Relaxed structures: AgAu

Films of AgAu with (101) faces were cut to different thicknesses. Each has the bulk's composition, and bare surfaces. Indices refer to the conventional cell of the ordered crystal (P4/mmm). On the cubic axes of the simpler crystal in which Au and Ag aren't told apart, (101) is of the type {111}. The in-plane lattice was held at the bulk's, and all atoms relaxed.

The (101) surface of AgAu (P4/mmm), 7.0 Å film, relaxed in PBEsol:
6
Lattice="5.013 0 0 0 2.8538 0 0 0 17.6885" pbc="T T F"
Au 3.444 0 6.499
Ag 0.924 1.427 6.487
Au 1.768 0 8.844
Ag 4.275 1.427 8.844
Au 0.093 0 11.19
Ag 2.613 1.427 11.202

The (101) surface of AgAu (P4/mmm), 9.4 Å film, relaxed in PBEsol:
8
Lattice="5.013 0 0 0 2.8538 0 0 0 20.0328" pbc="T T F"
Au 3.459 0 6.517
Ag 0.937 1.427 6.481
Au 1.778 0 8.847
Ag 4.295 1.427 8.851
Au 0.136 0 11.186
Ag 2.632 1.427 11.182
Au 3.469 0 13.516
Ag 0.977 1.427 13.552

The (101) surface of AgAu (P4/mmm), 11.7 Å film, relaxed in PBEsol:
10
Lattice="5.013 0 0 0 2.8538 0 0 0 22.377" pbc="T T F"
Au 3.464 0 6.527
Ag 0.945 1.427 6.487
Au 1.792 0 8.855
Ag 4.308 1.427 8.852
Au 0.146 0 11.189
Ag 2.653 1.427 11.189
Au 3.514 0 13.522
Ag 0.997 1.427 13.525
Au 1.841 0 15.85
Ag 4.36 1.427 15.89

The (101) surface of AgAu (P4/mmm), 14.1 Å film, relaxed in PBEsol:
12
Lattice="5.013 0 0 0 2.8538 0 0 0 24.7213" pbc="T T F"
Au 3.432 0 6.53
Ag 0.918 1.427 6.49
Ag 4.29 1.427 8.849
Au 1.767 0 8.854
Au 0.143 0 11.193
Ag 2.653 1.427 11.183
Au 3.54 0 13.528
Ag 1.03 1.427 13.538
Au 1.915 0 15.867
Ag 4.406 1.427 15.872
Au 0.251 0 18.192
Ag 2.765 1.427 18.232
